Crystal record: MgRh6Ni (C2/m)

The starting structure is a calculated one from the Alexandria database (agm005827723).

The geometry is from PBEsol (GPAW, 600 eV cutoff) under symmetry constraints. Single-point runs followed with r2SCAN (VASP) and OFR2 (VASP). Values from the machine-learned potential PET-OMat-S follow a separate relaxation.

Computing times, on virtual CPUs of a shared Intel Xeon server
Method | k-points | One run
PBEsol (GPAW) | 11×11×6 | 10 min on 8 CPUs
r2SCAN (VASP) | 11×11×6 | not given
OFR2 (VASP) | 11×11×6 | not given
PET-OMat-S | n/a | under 1 s on 1 CPU
One run is the wall time to compute the 8-atom cell from scratch, at fixed geometry with those k-points, plus any analysis of its bands, orbitals and charges, which differs between methods.

OFR2 is an orbital-free form of r2SCAN, made for metals, which takes the density's Laplacian in place of the kinetic energy density. The density of states is a broadened average over interpolated bands, and can be 20% or more from the value at the Fermi level itself. The spins were started parallel, and another order may lie lower. A review of the runs doubts the density of states, as the average over energy may be far from the value at the Fermi level itself, and can even change the other way.

The crystal is monoclinic (C2/m). Its primitive cell in POSCAR format:
MgRh6Ni
1.0
4.2245 -1.8859 -0.0012
4.2245 1.8859 -0.0012
-3.3895 0 6.7683
Mg Ni Rh
1 1 6
Direct
0 0 0
0 0 0.5
0.2476 0.2476 0.8702
0.7524 0.7524 0.1298
0.2505 0.2505 0.3776
0.7495 0.7495 0.6224
0.4984 0.4984 0.2591
0.5016 0.5016 0.7409

Formation energy (eV/atom): PBEsol gives −0.075, PET-OMat-S gives −0.092
Spin moment per atom (μB): PBEsol gives 0.09, r2SCAN gives 0.22, OFR2 gives 0.14
Volume per atom (Å³): PBEsol gives 13.48, PET-OMat-S gives 13.91
Bulk modulus (GPa): PET-OMat-S gives 198
Density of states at E_F (states/eV per atom): PBEsol gives 1.23, r2SCAN gives 0.94, OFR2 gives 1.12

It has no band gap in PBEsol, and the states at the Fermi level are mainly Rh d and Ni d.

At 0 K, PET-OMat-S finds no imaginary vibration in a supercell of 64 atoms.